Monoclinic InCuH2O2 from first principles

This crystal was derived from NaLiH2O2 (C2; itself made from LiOH by substitution) by replacing Li by Cu, then replacing Na by In.

The geometry is from PBEsol (VASP, 520 eV cutoff) under symmetry constraints.

Computing times, on virtual CPUs of a shared server
Method | k-points | One run
PBEsol (VASP) | 9×9×13 | 4 min on 2 CPUs
One run is the wall time to compute the 6-atom cell from scratch, at fixed geometry with those k-points, plus any analysis of its bands, orbitals and charges, which differs between methods.

The cell's proportions changed by 46% as it relaxed. A machine-learned potential finds that this structure, once disturbed, distorts and gains at least 31 meV per atom. The density of states is a broadened average over interpolated bands, and can be 20% or more from the value at the Fermi level itself.

The crystal is monoclinic, C2 (No. 5), with a = 8.339 Å, b = 5.724 Å, c = 2.859 Å, β = 90.7°. Its sites are H 4c (0.220, 0.220, 0.053); Cu 2b (0, 0.315, 1/2); O 4c (0.213, 0.296, 0.363); In 2b (0, 0.830, 1/2).

Property | PBEsol
Formation energy (eV/atom) | −0.704
Volume per atom (Å³) | 11.37
Density of states at E_F (states/eV per atom) | 0.04

It has no band gap in PBEsol, and the states at the Fermi level are mainly Cu d, In p and O p. The machine-learned potential MACE-MPA-0 has no result, as it relaxes the parent to another structure.